Ti3AlSi (Pm-3m)

Ti3AlSi was modelled from Ti3AlC (Pm-3m) by replacing C by Si.

PBE: plane-wave DFT (VASP), gave the structure
MACE-MPA-0: machine-learned potential, relaxed for itself
r2SCAN: meta-GGA DFT (GPAW), at the PBE geometry

Computing times, on virtual CPUs of a shared server
Method | k-points | One run
PBE (VASP) | 10×10×10 | not given
r2SCAN (GPAW) | 10×10×10 | 3.6 min on 4 CPUs
MACE-MPA-0 | n/a | under 1 s on 1 CPU
One run is the wall time to compute the 5-atom cell from scratch, at fixed geometry with those k-points, plus any analysis of its bands, orbitals and charges, which differs between methods.

A machine-learned potential finds that this structure, once disturbed, distorts and gains at least 401 meV per atom. The density of states is a broadened average over interpolated bands, and can be 20% or more from the value at the Fermi level itself.

data_Ti3AlSi
_symmetry_space_group_name_H-M 'Pm-3m'
_symmetry_Int_Tables_number 221
_cell_length_a 4.597
_cell_length_b 4.597
_cell_length_c 4.597
_cell_angle_alpha 90
_cell_angle_beta 90
_cell_angle_gamma 90
loop_
_atom_site_label
_atom_site_fract_x
_atom_site_fract_y
_atom_site_fract_z
Si1 0.5 0.5 0.5
Al1 0 0 0
Ti1 0 0.5 0.5

Property | Method and value
Formation energy (eV/atom) | PBE gives 0.120, MACE-MPA-0 gives 0.132
Volume per atom (Å³) | PBE gives 19.42, MACE-MPA-0 gives 19.03
Bulk modulus (GPa) | PBE gives 93, MACE-MPA-0 gives 98
Density of states at E_F (states/eV per atom) | PBE gives 0.85, r2SCAN gives 0.78
Shear modulus (GPa) | PBE gives 50, MACE-MPA-0 gives 47
Highest phonon at Γ (cm⁻¹) | PBE gives 602, MACE-MPA-0 gives 583

It has no band gap in PBE, and the states at the Fermi level are mainly Ti d.

At 0 K, PBE finds it unstable, with imaginary vibration at the zone centre (down to 84i cm⁻¹). In PBE it is unstable against its elements.